Relaxed structures: HfZrS4

Sheets with different numbers of (100) layers were taken from layered HfZrS4, stacked as in the bulk. Indices refer to the conventional cell of the ordered crystal (C2/m). On the hexagonal axes of the simpler crystal in which Zr and Hf aren't told apart, (100) is of the type {0001}. Each sheet stands free in vacuum, and its atoms and in-plane lattice relaxed.

A sheet of HfZrS4 (C2/m), 3 layers, relaxed in PBE+D3(BJ) (VASP):
18
Lattice="6.2683 0 0 0 3.6212 0 0 0 27.3896" pbc="T T F"
S 2.104 0 6.488
S 5.207 1.811 6.483
Zr 6.267 0 7.949
Hf 3.133 1.811 7.943
S 4.16 0 9.4
S 1.061 1.811 9.406
S 2.072 0 12.236
S 5.239 1.811 12.241
Hf 6.267 0 13.695
Zr 3.133 1.811 13.695
S 1.026 1.811 15.149
S 4.194 0 15.154
S 2.106 0 17.99
S 5.205 1.811 17.984
Zr 6.267 0 19.441
Hf 3.132 1.811 19.447
S 4.161 0 20.902
S 1.059 1.811 20.906
